Relaxed structures from a DFT study of InP (F-43m) with Bi on 3.12% of the P sites (6.1×10²⁰ cm⁻³); periodic array of neutral dopants, at the undoped r2SCAN+rVV10 lattice

They can include metastable forms, forms that only their symmetry keeps from distorting, and reference structures, such as a clean host or a free molecule. Many lattices were held, and may come from another functional.

A doped cell (1 Bi, 32 In and 31 P atoms), relaxed in r2SCAN on the undoped crystal's lattice:
64
Lattice="11.7714 0 0 0 11.7714 0 0 0 11.7714" pbc="T T T"
In 0.003 0.003 0.003
In 2.944 2.944 0.004
In 8.81 2.952 0.02
In 5.888 5.887 -0.001
In 11.767 5.91 0.021
In 2.953 8.809 0.021
In 8.83 8.829 0
In 5.911 11.766 0.022
P 1.473 1.473 1.471
P 7.361 1.474 1.469
P 4.419 4.418 1.469
P 10.3 4.419 1.472
P 1.474 7.36 1.47
P 7.359 7.359 1.47
P 4.419 10.3 1.473
P 10.299 10.299 1.468
In 2.944 0.003 2.938
In 0.003 2.944 2.938
In 5.911 2.952 2.919
In 2.953 5.911 2.919
In 8.83 5.888 2.941
In 5.888 8.83 2.942
In 11.767 8.809 2.919
In 8.809 11.766 2.919
P 4.461 1.469 4.369
P 10.258 1.477 4.37
P 7.362 4.419 4.41
P 1.469 4.461 4.369
P 4.419 7.362 4.411
P 10.3 7.358 4.41
P 1.478 10.259 4.37
P 7.358 10.3 4.41
In 3.084 3.084 5.746
In 11.638 11.638 5.75
In 5.893 0.002 5.885
In 8.826 2.944 5.885
In 0.002 5.892 5.885
In 5.911 5.911 5.877
In 2.944 8.826 5.886
In 8.809 8.81 5.878
Bi 1.477 1.475 7.355
P 7.359 1.474 7.356
P 4.461 4.461 7.361
P 10.259 4.459 7.351
P 1.473 7.359 7.356
P 7.361 7.36 7.356
P 4.46 10.258 7.351
P 10.258 10.259 7.361
In 8.825 0.003 8.827
In 5.892 2.944 8.827
In 2.944 5.893 8.827
In 8.809 5.909 8.834
In 0.003 8.825 8.827
In 5.911 8.809 8.834
In 11.639 3.08 8.963
In 3.082 11.637 8.965
P 4.461 1.478 10.344
P 10.259 1.469 10.341
P 7.358 4.419 10.301
P 1.478 4.46 10.343
P 4.42 7.358 10.301
P 10.299 7.361 10.302
P 1.469 10.258 10.342
P 7.361 10.299 10.302
